Relaxed structures: Rb2K2Sr3CaSb4

In Rb2K2Sr3CaSb4, every Sb atom was replaced by P, As or Bi. Each began in the structure of Rb2K2Sr3CaSb4, and the atoms and the lattice relaxed within its symmetry.

Rb2K2Sr3CaSb4 (Fmm2), relaxed in r2SCAN+D3(BJ) (our DFT code):
{"group": "Fmm2", "cell": {"a": 11.076, "b": 11.083, "c": 16.776}, "sites": [["Ca", "4a", 0, 0, 0.9306], ["K", "8d", 0.2269, 0, 0.1198], ["Rb", "8c", 0, 0.2369, 0.7473], ["Sb", "8c", 0, 0.2403, 0.0344], ["Sb", "8d", 0.2453, 0, 0.829], ["Sr", "4a", 0, 0, 0.4349], ["Sr", "8b", 0.25, 0.25, 0.4324]]}

Rb2K2Sr3CaSb4 (Fmm2), relaxed in optB88-vdW (CP2K):
{"group": "Fmm2", "cell": {"a": 11.149, "b": 11.154, "c": 16.94}, "sites": [["Ca", "4a", 0, 0, 0.9305], ["K", "8d", 0.2257, 0, 0.1203], ["Rb", "8c", 0, 0.2363, 0.7467], ["Sb", "8c", 0, 0.2399, 0.0344], ["Sb", "8d", 0.2456, 0, 0.8289], ["Sr", "4a", 0, 0, 0.4353], ["Sr", "8b", 0.25, 0.25, 0.4326]]}

Rb2K2Sr3CaP4 (Fmm2), relaxed in PBEsol (our DFT code):
{"group": "Fmm2", "cell": {"a": 10.49, "b": 10.491, "c": 15.092}, "sites": [["Ca", "4a", 0, 0, 0.5695], ["K", "8c", 0, 0.2077, 0.3716], ["P", "8c", 0, 0.2436, 0.662], ["P", "8d", 0.2378, 0, 0.4751], ["Rb", "8d", 0.2182, 0, 0.7607], ["Sr", "4a", 0, 0, 0.0653], ["Sr", "8b", 0.25, 0.25, 0.0675]]}

Rb2K2Sr3CaP4 (Fmm2), relaxed in r2SCAN+D3(BJ) (our DFT code):
{"group": "Fmm2", "cell": {"a": 10.483, "b": 10.488, "c": 15.196}, "sites": [["Ca", "4a", 0, 0, 0.9303], ["K", "8d", 0.2141, 0, 0.1269], ["P", "8c", 0, 0.238, 0.0262], ["P", "8d", 0.2442, 0, 0.8367], ["Rb", "8c", 0, 0.2256, 0.7409], ["Sr", "4a", 0, 0, 0.4352], ["Sr", "8b", 0.25, 0.25, 0.4323]]}

Rb2K2Sr3CaP4 (Fmm2), relaxed in optB88-vdW (CP2K):
{"group": "Fmm2", "cell": {"a": 10.585, "b": 10.586, "c": 15.274}, "sites": [["Ca", "4a", 0, 0, 0.5697], ["K", "8c", 0, 0.2081, 0.3714], ["P", "8c", 0, 0.2441, 0.6624], ["P", "8d", 0.2372, 0, 0.4751], ["Rb", "8d", 0.2201, 0, 0.7607], ["Sr", "4a", 0, 0, 0.0646], ["Sr", "8b", 0.25, 0.25, 0.0674]]}

Rb2K2Sr3CaAs4 (Fmm2), relaxed in PBEsol (our DFT code):
{"group": "Fmm2", "cell": {"a": 10.682, "b": 10.683, "c": 15.493}, "sites": [["As", "8c", 0, 0.2382, 0.0269], ["As", "8d", 0.2441, 0, 0.8361], ["Ca", "4a", 0, 0, 0.9304], ["K", "8d", 0.2107, 0, 0.1264], ["Rb", "8c", 0, 0.2219, 0.7412], ["Sr", "4a", 0, 0, 0.435], ["Sr", "8b", 0.25, 0.25, 0.4325]]}

Rb2K2Sr3CaAs4 (Fmm2), relaxed in r2SCAN+D3(BJ) (our DFT code):
{"group": "Fmm2", "cell": {"a": 10.666, "b": 10.671, "c": 15.58}, "sites": [["As", "8c", 0, 0.2385, 0.0281], ["As", "8d", 0.2445, 0, 0.8348], ["Ca", "4a", 0, 0, 0.9303], ["K", "8d", 0.2162, 0, 0.1254], ["Rb", "8c", 0, 0.2276, 0.7423], ["Sr", "4a", 0, 0, 0.4352], ["Sr", "8b", 0.25, 0.25, 0.4324]]}

Rb2K2Sr3CaAs4 (Fmm2), relaxed in optB88-vdW (CP2K):
{"group": "Fmm2", "cell": {"a": 10.769, "b": 10.77, "c": 15.749}, "sites": [["As", "8c", 0, 0.2383, 0.0277], ["As", "8d", 0.2447, 0, 0.835], ["Ca", "4a", 0, 0, 0.9304], ["K", "8d", 0.2155, 0, 0.1255], ["Rb", "8c", 0, 0.2273, 0.7421], ["Sr", "4a", 0, 0, 0.4355], ["Sr", "8b", 0.25, 0.25, 0.4326]]}

Rb2K2Sr3CaBi4 (Fmm2), relaxed in PBEsol (our DFT code):
{"group": "Fmm2", "cell": {"a": 11.185, "b": 11.189, "c": 17.045}, "sites": [["Bi", "8c", 0, 0.2407, 0.0359], ["Bi", "8d", 0.2454, 0, 0.8279], ["Ca", "4a", 0, 0, 0.9308], ["K", "8d", 0.2264, 0, 0.1187], ["Rb", "8c", 0, 0.236, 0.748], ["Sr", "4a", 0, 0, 0.4348], ["Sr", "8b", 0.25, 0.25, 0.4325]]}

Rb2K2Sr3CaBi4 (Fmm2), relaxed in r2SCAN+D3(BJ) (our DFT code):
{"group": "Fmm2", "cell": {"a": 11.203, "b": 11.208, "c": 17.102}, "sites": [["Bi", "8c", 0, 0.2411, 0.0365], ["Bi", "8d", 0.2453, 0, 0.8272], ["Ca", "4a", 0, 0, 0.931], ["K", "8d", 0.2304, 0, 0.1187], ["Rb", "8c", 0, 0.2388, 0.7481], ["Sr", "4a", 0, 0, 0.4346], ["Sr", "8b", 0.25, 0.25, 0.4325]]}

Rb2K2Sr3CaBi4 (Fmm2), relaxed in optB88-vdW (CP2K):
{"group": "Fmm2", "cell": {"a": 11.288, "b": 11.289, "c": 17.44}, "sites": [["Bi", "8c", 0, 0.2454, 0.6738], ["Bi", "8d", 0.2416, 0, 0.4624], ["Ca", "4a", 0, 0, 0.5688], ["K", "8c", 0, 0.2336, 0.382], ["Rb", "8d", 0.2408, 0, 0.7515], ["Sr", "4a", 0, 0, 0.0657], ["Sr", "8b", 0.25, 0.25, 0.0673]]}

Rb2K2Sr3CaBi4 (Fmm2), held on the lattice of Rb2K2Sr3CaSb4, relaxed in r2SCAN (our DFT code):
{"group": "Fmm2", "cell": {"a": 11.202, "b": 11.205, "c": 16.863}, "sites": [["Bi", "8c", 0, 0.241, 0.0366], ["Bi", "8d", 0.2453, 0, 0.827], ["Ca", "4a", 0, 0, 0.9309], ["K", "8d", 0.2307, 0, 0.118], ["Rb", "8c", 0, 0.2393, 0.7489], ["Sr", "4a", 0, 0, 0.4347], ["Sr", "8b", 0.25, 0.25, 0.4325]]}

Rb2K2Sr3CaBi4 (Fmm2), held on the lattice of Rb2K2Sr3CaSb4, relaxed in PBEsol (our DFT code):
{"group": "Fmm2", "cell": {"a": 11.058, "b": 11.063, "c": 16.68}, "sites": [["Bi", "8c", 0, 0.2413, 0.0378], ["Bi", "8d", 0.2453, 0, 0.8259], ["Ca", "4a", 0, 0, 0.931], ["K", "8d", 0.2325, 0, 0.1171], ["Rb", "8c", 0, 0.2402, 0.7496], ["Sr", "4a", 0, 0, 0.4346], ["Sr", "8b", 0.25, 0.25, 0.4325]]}

Rb2K2Sr3CaBi4 (Fmm2), held on the lattice of Rb2K2Sr3CaSb4, relaxed in r2SCAN+D3(BJ) (our DFT code):
{"group": "Fmm2", "cell": {"a": 11.078, "b": 11.084, "c": 16.776}, "sites": [["Bi", "8c", 0, 0.2415, 0.0383], ["Bi", "8d", 0.2451, 0, 0.8254], ["Ca", "4a", 0, 0, 0.9311], ["K", "8d", 0.235, 0, 0.1173], ["Rb", "8c", 0, 0.242, 0.7496], ["Sr", "4a", 0, 0, 0.4345], ["Sr", "8b", 0.25, 0.25, 0.4324]]}

Rb2K2Sr3CaBi4 (Fmm2), held on the lattice of Rb2K2Sr3CaSb4, relaxed in optB88-vdW (CP2K):
{"group": "Fmm2", "cell": {"a": 11.145, "b": 11.15, "c": 16.946}, "sites": [["Bi", "8c", 0, 0.2418, 0.0396], ["Bi", "8d", 0.2453, 0, 0.8241], ["Ca", "4a", 0, 0, 0.9313], ["K", "8d", 0.2376, 0, 0.1162], ["Rb", "8c", 0, 0.2438, 0.7504], ["Sr", "4a", 0, 0, 0.4345], ["Sr", "8b", 0.25, 0.25, 0.4326]]}
